La2CF2 (R-3m)

La2CF2 was built from Sc2CF2 (C2/m) by replacing Sc by La.

How was it computed?
The geometry is from r2SCAN+D3(BJ) (VASP, 520 eV cutoff) under symmetry constraints. Single-point runs followed with G0W0@r2SCAN (VASP). Values from rev-vdW-DF2 (VASP) and the machine-learned potential SevenNet-l3i5+D3(BJ) follow a separate relaxation.

Computing times, on virtual CPUs of a shared Intel Xeon server
Method | k-points | One run
r2SCAN+D3(BJ) (VASP) | 7×7×7 | 15 min on 1 CPU
rev-vdW-DF2 (VASP) | 7×7×7 | 3.6 min on 1 CPU
r2SCAN+rVV10 (VASP) | 7×7×7 | 7.8 min on 1 CPU
TASK (VASP) | 7×7×7 | 5.1 min on 1 CPU
r2SCANh (VASP) | 4×4×4 | 2.7 min on 8 CPUs
HSE06+D3(BJ) (VASP) | 4×4×4 | 2.4 min on 8 CPUs
G0W0@r2SCAN (VASP) | 4×4×4 | 12 min on 16 CPUs
evGW0@r2SCAN (VASP) | 4×4×4 | 24 min on 16 CPUs
SevenNet-l3i5+D3(BJ) | n/a | under 1 s on 1 CPU
One run is the wall time to compute the 5-atom cell from scratch, at fixed geometry with those k-points, plus any analysis of its bands, orbitals and charges, which differs between methods.

The G0W0@r2SCAN gap is rough, as its basis and k-mesh aren't fully converged. The formation energy's elemental references include diamond-cubic C.

Where are the atoms?
Trigonal, R-3m (No. 166, hexagonal axes), with a = 3.859 Å, c = 21.390 Å
C 3a (0, 0, 0)
F 6c (0, 0, 0.2108)
La 6c (0, 0, 0.4031)

La has 3 C at 2.68 and 3 F at 2.50 Å.

What does the calculation predict?
Method | Band gap (eV) | Formation energy (eV/atom) | Volume per atom (Å³) | Harmonic-mean electron mass (m_e)
r2SCAN+D3(BJ) | 1.03 | −2.519 | 18.40 | 0.575
G0W0@r2SCAN | 1.46 | n/a | n/a | n/a
rev-vdW-DF2 | 0.79 | −2.336 | 18.67 | 0.575
SevenNet-l3i5+D3(BJ) | n/a | −2.299 | 18.85 | n/a

In r2SCAN+D3(BJ) the gap is nearly direct; the valence edge is mainly C p and La d; the conduction edge is mainly La d. The self-consistent evGW0@r2SCAN in the program VASP gives a band gap of 1.56 eV.

What is known of its stability?
At 0 K, SevenNet-l3i5+D3(BJ) finds it unstable against strain.